Relaxed structures: C12H12N2Te2

Hydrostatic pressure was applied to C12H12N2Te2. The atoms and the lattice relaxed at each pressure.

C12H12N2Te2 (P-1), relaxed in HSE06+D3(BJ):
{"group": "P-1", "cell": {"a": 6.689, "b": 7.506, "c": 7.627, "alpha": 63.69, "beta": 67.49, "gamma": 87.47}, "sites": [["C", "2i", 0.0221, 0.6777, 0.6337], ["C", "2i", 0.0622, 0.2135, 0.5191], ["C", "2i", 0.0734, 0.8399, 0.27], ["C", "2i", 0.2824, 0.7887, 0.2174], ["C", "2i", 0.286, 0.1578, 0.4573], ["C", "2i", 0.3501, 0.6838, 0.3806], ["H", "2i", 0.0146, 0.9227, 0.1466], ["H", "2i", 0.3092, 0.083, 0.3577], ["H", "2i", 0.3137, 0.0552, 0.5978], ["H", "2i", 0.3904, 0.8293, 0.0536], ["H", "2i", 0.4125, 0.2897, 0.366], ["H", "2i", 0.4872, 0.358, 0.6529], ["N", "2i", 0.2219, 0.628, 0.5852], ["Te", "2i", 0.1722, 0.4161, 0.0385]]}

C12H12N2Te2 (P-1), at 1 GPa, relaxed in r2SCAN+D3(BJ):
{"group": "P-1", "cell": {"a": 6.554, "b": 7.273, "c": 7.495, "alpha": 64.07, "beta": 67.91, "gamma": 88.32}, "sites": [["C", "2i", 0.02, 0.6787, 0.6314], ["C", "2i", 0.0638, 0.2098, 0.5257], ["C", "2i", 0.0752, 0.8428, 0.261], ["C", "2i", 0.2874, 0.7895, 0.2096], ["C", "2i", 0.2896, 0.1495, 0.4668], ["C", "2i", 0.3551, 0.6829, 0.3764], ["H", "2i", 0.016, 0.9268, 0.1355], ["H", "2i", 0.3128, 0.0409, 0.6111], ["H", "2i", 0.3138, 0.0749, 0.3631], ["H", "2i", 0.3978, 0.8308, 0.0438], ["H", "2i", 0.4214, 0.2838, 0.3784], ["H", "2i", 0.4796, 0.3597, 0.6555], ["N", "2i", 0.223, 0.626, 0.584], ["Te", "2i", 0.1776, 0.4146, 0.036]]}

C12H12N2Te2 (P-1), at 4 GPa, relaxed in r2SCAN+D3(BJ):
{"group": "P-1", "cell": {"a": 6.386, "b": 6.889, "c": 7.263, "alpha": 64.4, "beta": 67.81, "gamma": 89.48}, "sites": [["C", "2i", 0.0182, 0.6798, 0.6293], ["C", "2i", 0.0647, 0.2072, 0.5333], ["C", "2i", 0.078, 0.8436, 0.2478], ["C", "2i", 0.2945, 0.1438, 0.4742], ["C", "2i", 0.296, 0.7913, 0.1948], ["C", "2i", 0.3645, 0.6859, 0.3667], ["H", "2i", 0.0167, 0.9236, 0.1191], ["H", "2i", 0.3133, 0.0261, 0.6235], ["H", "2i", 0.3211, 0.0696, 0.3632], ["H", "2i", 0.4103, 0.8333, 0.0242], ["H", "2i", 0.4323, 0.2853, 0.3864], ["H", "2i", 0.4652, 0.3543, 0.665], ["N", "2i", 0.2266, 0.6269, 0.5807], ["Te", "2i", 0.1845, 0.4149, 0.0298]]}

C12H12N2Te2 (P-1), at 4 GPa, relaxed in HSE06+D3(BJ):
{"group": "P-1", "cell": {"a": 6.357, "b": 6.863, "c": 7.229, "alpha": 64.51, "beta": 67.67, "gamma": 89.46}, "sites": [["C", "2i", 0.0204, 0.6803, 0.6278], ["C", "2i", 0.0639, 0.2072, 0.5339], ["C", "2i", 0.0788, 0.8434, 0.2464], ["C", "2i", 0.2949, 0.1454, 0.4723], ["C", "2i", 0.2976, 0.7917, 0.1924], ["C", "2i", 0.367, 0.6869, 0.364], ["H", "2i", 0.0164, 0.9224, 0.118], ["H", "2i", 0.3145, 0.0267, 0.6211], ["H", "2i", 0.321, 0.0717, 0.3601], ["H", "2i", 0.4119, 0.8333, 0.0209], ["H", "2i", 0.4332, 0.2873, 0.3845], ["H", "2i", 0.4618, 0.3529, 0.6691], ["N", "2i", 0.2291, 0.6282, 0.5782], ["Te", "2i", 0.1823, 0.4142, 0.0311]]}
